Relaxed structures: InGaTeSe

A uniaxial stress strained InGaTeSe along [100]. Positive strain is tensile. Indices refer to the conventional cell of the ordered crystal (Ima2). On the tetragonal axes of the simpler crystal in which Se and Te aren't told apart, [100] is of the type <001>. The atoms and the rest of the lattice relaxed, so that the only stress is the imposed one.

InGaTeSe (Ima2), unstable to distortion according to a learned potential, relaxed in r2SCAN:
{"group": "Ima2", "cell": {"a": 6.521, "b": 8.401, "c": 8.361}, "sites": [["Ga", "4a", 0, 0, 0.7426], ["In", "4a", 0, 0, 0.2482], ["Se", "4b", 0.25, 0.1522, 0.5896], ["Te", "4b", 0.25, 0.6749, 0.4196]]}

InGaTeSe (Ima2), -1% uniaxial strain along [100], relaxed in r2SCAN:
{"group": "Ima2", "cell": {"a": 6.456, "b": 8.423, "c": 8.386}, "sites": [["Ga", "4a", 0, 0, 0.7428], ["In", "4a", 0, 0, 0.2479], ["Se", "4b", 0.25, 0.1523, 0.5894], ["Te", "4b", 0.25, 0.6754, 0.4199]]}

InGaTeSe (Ima2), -1% uniaxial strain along [100], relaxed in PBEsol:
{"group": "Ima2", "cell": {"a": 6.386, "b": 8.17, "c": 8.137}, "sites": [["Ga", "4a", 0, 0, 0.7422], ["In", "4a", 0, 0, 0.2481], ["Se", "4b", 0.25, 0.1599, 0.5828], ["Te", "4b", 0.25, 0.6816, 0.4269]]}

InGaTeSe (Ima2), +1% uniaxial strain along [100], relaxed in r2SCAN:
{"group": "Ima2", "cell": {"a": 6.586, "b": 8.379, "c": 8.338}, "sites": [["Ga", "4a", 0, 0, 0.7424], ["In", "4a", 0, 0, 0.2483], ["Se", "4b", 0.25, 0.1521, 0.5899], ["Te", "4b", 0.25, 0.6745, 0.4194]]}

InGaTeSe (Ima2), +1% uniaxial strain along [100], relaxed in PBEsol:
{"group": "Ima2", "cell": {"a": 6.515, "b": 8.113, "c": 8.089}, "sites": [["Ga", "4a", 0, 0, 0.7419], ["In", "4a", 0, 0, 0.2481], ["Se", "4b", 0.25, 0.16, 0.5834], ["Te", "4b", 0.25, 0.681, 0.4266]]}

InGaTeSe (Ima2), +2% uniaxial strain along [100], relaxed in r2SCAN:
{"group": "Ima2", "cell": {"a": 6.651, "b": 8.356, "c": 8.319}, "sites": [["Ga", "4a", 0, 0, 0.7424], ["In", "4a", 0, 0, 0.2482], ["Se", "4b", 0.25, 0.1519, 0.5903], ["Te", "4b", 0.25, 0.6741, 0.4191]]}

InGaTeSe (Ima2), +2% uniaxial strain along [100], relaxed in PBEsol:
{"group": "Ima2", "cell": {"a": 6.58, "b": 8.091, "c": 8.067}, "sites": [["Ga", "4a", 0, 0, 0.7418], ["In", "4a", 0, 0, 0.2482], ["Se", "4b", 0.25, 0.1599, 0.5837], ["Te", "4b", 0.25, 0.6805, 0.4263]]}

InGaTeSe (Ima2), +2% uniaxial strain along [100], other dimensions held, relaxed in r2SCAN:
{"group": "Ima2", "cell": {"a": 6.651, "b": 8.398, "c": 8.363}, "sites": [["Ga", "4a", 0, 0, 0.7425], ["In", "4a", 0, 0, 0.2483], ["Se", "4b", 0.25, 0.151, 0.5909], ["Te", "4b", 0.25, 0.6735, 0.4183]]}

InGaTeSe (Ima2), +2% uniaxial strain along [100], other dimensions held, relaxed in PBEsol:
{"group": "Ima2", "cell": {"a": 6.58, "b": 8.139, "c": 8.113}, "sites": [["Ga", "4a", 0, 0, 0.742], ["In", "4a", 0, 0, 0.2481], ["Se", "4b", 0.25, 0.1587, 0.5845], ["Te", "4b", 0.25, 0.6799, 0.4254]]}
